Relaxed structures: Co

Biaxial strain was applied to pure Co in the (0001) plane. Positive strain is tensile. The atoms and the rest of the lattice relaxed, so that the only stress is the imposed one.

Co (P63/mmc), -1.6% biaxial strain in the (0001) plane, spin-polarized, relaxed in PBEsol (Quantum ESPRESSO):
{"group": "P6_3/mmc", "cell": {"a": 2.415, "c": 4.005}, "sites": [["Co", "2c", "1/3", "2/3", 0.25]]}

Co (P63/mmc), -0.8% biaxial strain in the (0001) plane, spin-polarized, relaxed in PBEsol (Quantum ESPRESSO):
{"group": "P6_3/mmc", "cell": {"a": 2.435, "c": 3.989}, "sites": [["Co", "2c", "1/3", "2/3", 0.25]]}

Co (P63/mmc), +0.8% biaxial strain in the (0001) plane, spin-polarized, relaxed in PBEsol (Quantum ESPRESSO):
{"group": "P6_3/mmc", "cell": {"a": 2.474, "c": 3.954}, "sites": [["Co", "2c", "1/3", "2/3", 0.25]]}

Co (P63/mmc), +1.6% biaxial strain in the (0001) plane, spin-polarized, relaxed in PBEsol (Quantum ESPRESSO):
{"group": "P6_3/mmc", "cell": {"a": 2.494, "c": 3.938}, "sites": [["Co", "2c", "1/3", "2/3", 0.25]]}

Co (P63/mmc), +1.6% biaxial strain in the (0001) plane, other dimensions held, spin-polarized, relaxed in PBEsol (Quantum ESPRESSO):
{"group": "P6_3/mmc", "cell": {"a": 2.494, "c": 3.97}, "sites": [["Co", "2c", "1/3", "2/3", 0.25]]}
